TiPt6Pd (P4/mmm)

The starting structure is a calculated one from the Alexandria database (agm005753034).

How was it computed?
The geometry is from r2SCAN (our DFT code, 500 eV cutoff) under symmetry constraints. Single-point runs followed with all-electron LDA (VWN)+SOC (FLEUR). Values from the hybrid HSE06 (our DFT code) and PBEsol (our DFT code) follow a separate relaxation.

Computing times, on virtual CPUs of a shared AMD EPYC server
Method | k-points | One run
r2SCAN (our DFT code) | 7×7×10 | 67 s on 1 CPU
r2SCAN (VASP) | 7×7×10 | not given
PBEsol (our DFT code) | 7×7×10 | 39 s on 1 CPU
LDA (VWN)+SOC (FLEUR) | 7×7×10 | not given
LAK (VASP) | 7×7×10 | not given
mTASK (VASP) | 7×7×10 | not given
HSE06 (our DFT code) | 6×6×8 | 2.7 min on 6 CPUs
One run is the wall time to compute the 8-atom cell from scratch, at fixed geometry with those k-points, plus any analysis of its bands, orbitals and charges, which differs between methods.

HSE06 tends to make a metal's bands too wide and its moments too large, so a GGA is often nearer to measurement. The density of states is a broadened average over interpolated bands, and can be 20% or more from the value at the Fermi level itself.

Where are the atoms?
The crystal is tetragonal (P4/mmm). Its primitive cell in POSCAR format:
TiPt6Pd
1.0
-5.5571 0 0
0 -5.5571 0
0 0 3.9087
Ti Pd Pt
1 1 6
Direct
0 0 0
0.5 0.5 0
0 0.5 0
0.5 0 0
0.2456 0.2456 0.5
0.7544 0.7544 0.5
0.7544 0.2456 0.5
0.2456 0.7544 0.5

What does the calculation predict?
Property | Method and value
Formation energy (eV/atom) | r2SCAN gives −0.525, HSE06 gives −0.575, PBEsol gives −0.500
Volume per atom (Å³) | r2SCAN gives 15.09, HSE06 gives 14.95, PBEsol gives 14.82
Bulk modulus (GPa) | PBEsol gives 267
Density of states at E_F (states/eV per atom) | r2SCAN gives 0.86, HSE06 gives 0.67, PBEsol gives 0.91, LDA (VWN)+SOC gives 0.97
Shear modulus (GPa) | PBEsol gives 103
Debye temperature from elasticity (K) | PBEsol gives 320
Highest phonon at Γ (cm⁻¹) | r2SCAN gives 197, HSE06 gives 203, PBEsol gives 205

It has no band gap in r2SCAN, and the states at the Fermi level are mainly Pt d. It has none in HSE06 either. The force field EAM disagrees on the shear modulus, giving 56 GPa.

What is known of its stability?
At 0 K, r2SCAN finds no imaginary vibration at the zone centre.